Hexagonal ZrMoP2 from first principles

This crystal was built from TiMoP2 (P-6m2; itself made from TaP by substitution) by replacing Ti by Zr.

How was it computed?
VASP relaxed the cell in PBEsol, with PBE PAW potentials (P, Zr_sv, Mo_sv), a 450 eV cutoff, Gaussian smearing of 0.1 eV. A copy was also relaxed with the machine-learned potential MACE-MPA-0.

Computing times, on virtual CPUs of a shared server
Method | k-points | One run
PBEsol (VASP) | 14×14×6 | not given
rSCAN (GPAW) | 14×14×6 | 3 min on 2 CPUs
HSE06 (VASP) | 8×8×3 | not given
MACE-MPA-0 | n/a | under 1 s on 1 CPU
One run is the wall time to compute the 4-atom cell from scratch, at fixed geometry with those k-points, plus any analysis of its bands, orbitals and charges, which differs between methods.

The density of states is a broadened average over interpolated bands, and can be 20% or more from the value at the Fermi level itself. The orbitals' densities at the program's own Fermi level add up to more than the PBEsol density of states. Two such values in three are over 10% too low, and some by half. The formation energy's elemental references include orthorhombic P. The Fermi velocity is from interpolated bands, which at times puts it 10 to 20% too low.

Where are the atoms?
The crystal is hexagonal (P-6m2). Its primitive cell in extended XYZ format, in Å:
4
Lattice="3.2882 0 0 -1.6441 2.8477 0 0 0 6.8016" pbc="T T T"
P 0 0 1.548
P 0 0 5.253
Zr 1.644 0.949 3.401
Mo 1.644 0.949 0

What does the calculation predict?
Property | PBEsol | MACE-MPA-0
Formation energy (eV/atom) | −1.030 | −0.857
Volume per atom (Å³) | 15.92 | 16.00
Bulk modulus (GPa) | n/a | 141
Density of states at E_F (states/eV per atom) | 0.19 | n/a
Highest phonon at Γ (cm⁻¹) | 408 | 225
Mean Fermi velocity (10⁵ m/s) | 2.7 | n/a

It has no band gap in PBEsol, and the states at the Fermi level are mainly Zr d and Mo d.

What is known of its stability?
At 0 K, PBEsol finds no imaginary vibration at the zone centre.